Sr2CaAu3Si6 (C2/m)

This crystal was built from SrNiSi2 (R-3m) by replacing 33.3% of the Sr by Ca in an ordered pattern, then replacing Ni by Pd, then replacing Pd by Au.

PBEsol: plane-wave DFT, gave the structure
HSE06: hybrid DFT, relaxed for itself
r2SCAN: meta-GGA DFT, relaxed for itself
HISS: hybrid DFT, relaxed for itself

Computing times, on virtual CPUs of a shared AMD EPYC server
Method | k-points | One run
PBEsol | 6×5×5 | 59 s on 1 CPU
r2SCAN | 6×5×5 | 57 s on 1 CPU
HISS | 6×5×5 | 90 s on 6 CPUs
HSE06 | 6×5×5 | 1.7 min on 6 CPUs
One run is the wall time to compute the 12-atom cell from scratch, at fixed geometry with those k-points, plus any analysis of its bands, orbitals and charges, which differs between methods.

PBEsol: This metal's shear constants change too much with the k-mesh or smearing to give. HSE06 tends to make a metal's bands too wide and its moments too large, so a GGA is often nearer to measurement. HISS tends to make a metal's bands too wide and its moments too large, so a GGA is often nearer to measurement. HISS is a doubly range-separated hybrid on PBE, with exact exchange only at middle range. The density of states is a broadened average over interpolated bands, and can be 20% or more from the value at the Fermi level itself.

data_Sr2CaAu3Si6
_symmetry_space_group_name_H-M 'C2/m'
_symmetry_Int_Tables_number 12
_cell_length_a 7.113
_cell_length_b 12.467
_cell_length_c 6.107
_cell_angle_alpha 90
_cell_angle_beta 113.56
_cell_angle_gamma 90
loop_
_atom_site_label
_atom_site_fract_x
_atom_site_fract_y
_atom_site_fract_z
Si1 0.2808 0.1644 0.3471
Si2 0.2109 0 0.6504
Au1 0 0.5 0.5
Au2 0 0.1689 0.5
Ca1 0 0 0
Sr1 0 0.3339 0

At 0 K, PBEsol finds no imaginary vibration at the zone centre.

Property | PBEsol | HSE06 | r2SCAN | HISS
Formation energy (eV/atom) | −0.391 | −0.292 | −0.342 | n/a
Volume per atom (Å³) | 20.68 | 21.21 | 21.27 | 21.08
Bulk modulus (GPa) | 74 | 74 | 76 | n/a
Density of states within 0.4 eV of E_F (states/eV per atom) | 0.28 | 0.21 | 0.24 | 0.18
Highest phonon at Γ (cm⁻¹) | 310 | 326 | 321 | 337

It has no band gap in PBEsol. It has none in HISS or HSE06 either. The machine-learned potential SevenNet-l3i5 has no result, as it relaxes the parent to another structure.